Computed properties of Sr2PtPd3As4 (Cm)

This crystal was modelled from Sr2PtNi3As4 (Cm; itself made from SrNi2As2 by substitution) by replacing Ni by Pd.

The geometry is from PBE (VASP, 450 eV cutoff) under symmetry constraints. Values from the machine-learned potential MACE-MPA-0 follow a separate relaxation.

Computing times, on virtual CPUs of a shared server
Method | k-points | One run
PBE (VASP) | 8×8×4 | 2.4 min on 8 CPUs
MACE-MPA-0 | n/a | under 1 s on 1 CPU
One run is the wall time to compute the 10-atom cell from scratch, at fixed geometry with those k-points, plus any analysis of its bands, orbitals and charges, which differs between methods.

The density of states is a broadened average over interpolated bands, and can be 20% or more from the value at the Fermi level itself.

data_Sr2PtPd3As4
_symmetry_space_group_name_H-M 'Cm'
_symmetry_Int_Tables_number 8
_cell_length_a 11.175
_cell_length_b 4.476
_cell_length_c 9.031
_cell_angle_alpha 90
_cell_angle_beta 113.61
_cell_angle_gamma 90
loop_
_atom_site_label
_atom_site_fract_x
_atom_site_fract_y
_atom_site_fract_z
Pd1 0.7567 0 0.1414
Pd2 0.2442 0 0.8601
Pd3 0.2464 0 0.3487
As1 0.3641 0 0.6658
As2 0.626 0 0.8273
As3 0.3769 0 0.1757
As4 0.6333 0 0.3306
Sr1 0.9999 0 0.0008
Sr2 0.0002 0 0.4995
Pt1 0.7522 0 0.6502

At 0 K, MACE-MPA-0 finds a vibration that is very soft or unstable.

Property | Method and value
Formation energy (eV/atom) | PBE gives −0.749, MACE-MPA-0 gives −0.765
Volume per atom (Å³) | PBE gives 20.69, MACE-MPA-0 gives 20.56
Density of states at E_F (states/eV per atom) | PBE gives 0.44

It has no band gap in PBE, and the states at the Fermi level are mainly Pd d and As p.